Relaxed structures: BaHOCl

Films of BaHOCl with (010) faces were cut to different thicknesses. Each has the bulk's composition, and bare surfaces. The in-plane lattice was held at the bulk's, and all atoms relaxed.

The (010) surface of BaHOCl (Pnma), 4.8 Å film, relaxed in r2SCAN (VASP):
16
Lattice="8.1003 0 0 0 7.3963 0 0 0 15.3807" pbc="T T F"
H 4.443 2.377 5.692
H 7.707 6.076 5.692
Cl 1.539 3.663 6.302
Cl 2.511 7.361 6.302
O 4.989 2.708 6.42
O 7.161 6.406 6.42
Ba 7.371 1.612 6.908
Ba 4.779 5.31 6.908
Ba 3.321 2.086 8.473
Ba 0.729 5.784 8.473
O 0.939 0.99 8.961
O 3.111 4.688 8.961
Cl 5.589 0.035 9.079
Cl 6.562 3.733 9.079
H 0.393 1.321 9.689
H 3.657 5.019 9.689

The (010) surface of BaHOCl (Pnma), 4.8 Å film, relaxed in PBEsol (VASP):
16
Lattice="7.9744 0 0 0 7.2893 0 0 0 15.3807" pbc="T T F"
H 4.333 2.316 5.715
H 7.629 5.961 5.715
Cl 1.523 3.622 6.321
Cl 2.464 7.267 6.321
O 4.902 2.662 6.431
O 7.06 6.307 6.431
Ba 7.262 1.589 6.904
Ba 4.7 5.234 6.904
Ba 3.275 2.055 8.476
Ba 0.713 5.7 8.476
O 0.915 0.982 8.95
O 3.072 4.627 8.95
Cl 5.51 0.022 9.06
Cl 6.452 3.667 9.06
H 0.346 1.329 9.666
H 3.642 4.973 9.666

The (010) surface of BaHOCl (Pnma), 7.1 Å film, relaxed in r2SCAN (VASP):
24
Lattice="8.1003 0 0 0 7.3963 0 0 0 17.7614" pbc="T T F"
H 4.255 1.971 5.934
H 7.895 5.669 5.934
O 4.943 2.459 6.411
O 7.208 6.157 6.411
Cl 1.458 3.566 6.54
Cl 2.592 7.264 6.54
Ba 7.341 1.332 6.614
Ba 4.81 5.031 6.614
O 0.61 1.134 8.881
H 0.492 2.097 8.881
Ba 3.313 2.071 8.881
Cl 6.586 3.585 8.881
O 3.441 4.832 8.881
Ba 0.737 5.769 8.881
H 3.558 5.796 8.881
Cl 5.565 7.283 8.881
Ba 7.341 1.332 11.147
Ba 4.81 5.031 11.147
Cl 1.458 3.566 11.221
Cl 2.592 7.264 11.221
O 4.943 2.459 11.35
O 7.208 6.157 11.35
H 4.255 1.971 11.827
H 7.895 5.669 11.827

The (010) surface of BaHOCl (Pnma), 7.1 Å film, relaxed in PBEsol (VASP):
24
Lattice="7.9744 0 0 0 7.2893 0 0 0 17.7614" pbc="T T F"
H 4.157 1.883 6.004
H 7.805 5.528 6.004
O 4.853 2.416 6.444
O 7.109 6.061 6.444
Ba 7.223 1.309 6.636
Cl 1.407 3.546 6.562
Ba 4.739 4.954 6.636
Cl 2.581 7.19 6.562
O 0.605 1.137 8.881
H 0.438 2.109 8.881
Ba 3.253 2.056 8.881
Cl 6.49 3.533 8.881
O 3.383 4.782 8.881
Ba 0.735 5.7 8.881
H 3.549 5.753 8.881
Cl 5.471 7.178 8.881
Ba 7.223 1.309 11.125
Ba 4.739 4.954 11.125
Cl 1.407 3.546 11.2
Cl 2.581 7.19 11.2
O 4.853 2.416 11.318
O 7.109 6.061 11.318
H 4.157 1.883 11.758
H 7.805 5.528 11.758

The (010) surface of BaHOCl (Pnma), 9.5 Å film, relaxed in r2SCAN (VASP):
32
Lattice="8.1003 0 0 0 7.3963 0 0 0 20.1421" pbc="T T F"
H 4.298 2.368 5.833
H 7.852 6.066 5.833
Cl 2.58 0.178 6.392
O 4.935 2.808 6.415
Cl 1.47 3.876 6.392
O 7.216 6.507 6.415
Ba 7.334 1.698 6.69
Ba 4.817 5.396 6.69
Ba 3.257 2.369 8.667
Ba 0.793 6.067 8.667
O 0.639 1.323 8.891
O 3.411 5.021 8.891
Cl 5.506 0.137 8.961
Cl 6.645 3.835 8.961
H 0.41 2.228 9.153
H 3.64 5.926 9.153
H 4.46 1.47 10.989
H 7.69 5.168 10.989
Cl 1.456 3.561 11.181
Cl 2.594 7.259 11.181
O 4.689 2.375 11.251
O 7.461 6.074 11.251
Ba 7.307 1.329 11.475
Ba 4.843 5.028 11.475
Ba 3.283 2 13.452
Ba 0.767 5.698 13.452
O 0.885 0.89 13.727
O 3.166 4.588 13.727
Cl 6.631 3.52 13.75
Cl 5.52 7.218 13.75
H 0.248 1.33 14.309
H 3.802 5.028 14.309

The (010) surface of BaHOCl (Pnma), 9.5 Å film, relaxed in PBEsol (VASP):
32
Lattice="7.9744 0 0 0 7.2893 0 0 0 20.1421" pbc="T T F"
H 4.194 2.276 5.91
H 7.768 5.921 5.91
Cl 2.557 0.193 6.425
Cl 1.431 3.837 6.425
O 4.847 2.755 6.463
O 7.115 6.399 6.463
Ba 7.22 1.664 6.716
Ba 4.742 5.309 6.716
Ba 3.198 2.339 8.691
Ba 0.789 5.984 8.691
O 0.626 1.311 8.901
O 3.362 4.956 8.901
Cl 5.407 0.121 8.975
Cl 6.554 3.766 8.975
H 0.353 2.225 9.148
H 3.635 5.869 9.148
H 4.34 1.42 10.994
H 7.622 5.065 10.994
O 4.613 2.333 11.241
Cl 1.42 3.523 11.167
O 7.349 5.978 11.241
Cl 2.567 7.168 11.167
Ba 7.185 1.306 11.451
Ba 4.776 4.95 11.451
Ba 3.232 1.98 13.426
Ba 0.755 5.625 13.426
O 0.859 0.89 13.679
Cl 6.544 3.452 13.718
O 3.128 4.534 13.679
Cl 5.418 7.097 13.718
H 0.207 1.369 14.232
H 3.781 5.013 14.232

The (010) surface of BaHOCl (Pnma), 11.9 Å film, relaxed in r2SCAN (VASP):
40
Lattice="8.1003 0 0 0 7.3963 0 0 0 22.5228" pbc="T T F"
H 4.28 2.101 5.862
H 7.87 5.799 5.862
O 4.939 2.564 6.399
Cl 1.473 3.659 6.42
O 7.211 6.262 6.399
Cl 2.578 7.357 6.42
Ba 7.348 1.449 6.63
Ba 4.803 5.147 6.63
Ba 3.269 2.161 8.733
Ba 0.781 5.859 8.733
O 0.638 1.148 8.873
Cl 6.641 3.619 8.884
O 3.413 4.846 8.873
Cl 5.509 7.317 8.884
H 0.428 2.08 9.042
H 3.622 5.778 9.042
Ba 7.227 1.217 11.261
H 4.239 1.439 11.261
O 4.652 2.319 11.261
Cl 1.388 3.497 11.261
Ba 4.924 4.915 11.261
H 7.911 5.137 11.261
O 7.498 6.017 11.261
Cl 2.662 7.195 11.261
H 0.428 2.08 13.48
H 3.622 5.778 13.48
Cl 6.641 3.619 13.638
Cl 5.509 7.317 13.638
O 0.638 1.148 13.65
O 3.413 4.846 13.65
Ba 3.269 2.161 13.789
Ba 0.781 5.859 13.789
Ba 7.348 1.449 15.893
Ba 4.803 5.147 15.893
O 4.939 2.564 16.123
Cl 1.473 3.659 16.103
O 7.211 6.262 16.123
Cl 2.578 7.357 16.103
H 4.28 2.101 16.661
H 7.87 5.799 16.661

The (010) surface of BaHOCl (Pnma), 11.9 Å film, relaxed in PBEsol (VASP):
40
Lattice="7.9744 0 0 0 7.2893 0 0 0 22.5228" pbc="T T F"
H 4.181 2.01 5.951
H 7.781 5.655 5.951
O 4.852 2.517 6.456
Cl 1.431 3.633 6.461
O 7.11 6.161 6.456
Cl 2.557 7.278 6.461
Ba 7.234 1.421 6.668
Ba 4.728 5.066 6.668
Ba 3.206 2.141 8.764
Ba 0.781 5.785 8.764
O 0.625 1.145 8.896
Cl 6.552 3.561 8.907
O 3.362 4.79 8.896
Cl 5.41 7.205 8.907
H 0.361 2.082 9.051
H 3.626 5.727 9.051
Ba 7.106 1.196 11.261
H 4.131 1.401 11.261
O 4.573 2.285 11.261
Cl 1.353 3.464 11.261
Ba 4.856 4.84 11.261
H 7.831 5.046 11.261
O 7.388 5.929 11.261
Cl 2.634 7.109 11.261
H 0.361 2.082 13.472
H 3.626 5.727 13.472
O 0.625 1.145 13.627
Cl 6.552 3.561 13.616
O 3.362 4.79 13.627
Cl 5.41 7.205 13.616
Ba 3.206 2.141 13.759
Ba 0.781 5.785 13.759
Ba 7.234 1.421 15.855
Ba 4.728 5.066 15.855
O 4.852 2.517 16.067
Cl 1.431 3.633 16.062
O 7.11 6.161 16.067
Cl 2.557 7.278 16.062
H 4.181 2.01 16.572
H 7.781 5.655 16.572
